Tetragonal SbS2F from first principles

This crystal was derived from TaO2F (P42/mmc) by replacing Ta by Sb, then replacing O by S.

VASP relaxed the cell in PBEsol, with PBE PAW potentials (F, S, Sb), a 520 eV cutoff, Gaussian smearing of 0.1 eV. A copy was also relaxed with the machine-learned potential SevenNet-0.

Computing times, on virtual CPUs of a shared server
Method | k-points | One run
PBEsol (VASP) | 8×8×4 | 3 min on 2 CPUs
SevenNet-0 | n/a | under 1 s on 1 CPU
One run is the wall time to compute the 8-atom cell from scratch, at fixed geometry with those k-points, plus any analysis of its bands, orbitals and charges, which differs between methods.

A machine-learned potential finds that this structure, once disturbed, distorts and gains at least 588 meV per atom. The density of states is a broadened average over interpolated bands, and can be 20% or more from the value at the Fermi level itself. The formation energy's elemental references include the S8 molecule.

data_SbS2F
_symmetry_space_group_name_H-M 'P42/mmc'
_symmetry_Int_Tables_number 131
_cell_length_a 4.721
_cell_length_b 4.721
_cell_length_c 9.928
_cell_angle_alpha 90
_cell_angle_beta 90
_cell_angle_gamma 90
loop_
_atom_site_label
_atom_site_fract_x
_atom_site_fract_y
_atom_site_fract_z
S1 0 0 0.25
S2 0.5 0 0
F1 0 0.5 0
Sb1 0 0 0

At 0 K, SevenNet-0 finds it unstable, with imaginary vibration at the zone centre (down to 304i cm⁻¹).

Formation energy (eV/atom): PBEsol gives −0.180, SevenNet-0 gives −0.196
Volume per atom (Å³): PBEsol gives 27.66, SevenNet-0 gives 28.69
Density of states at E_F (states/eV per atom): PBEsol gives 0.76

It has no band gap in PBEsol, and the states at the Fermi level are mainly S p.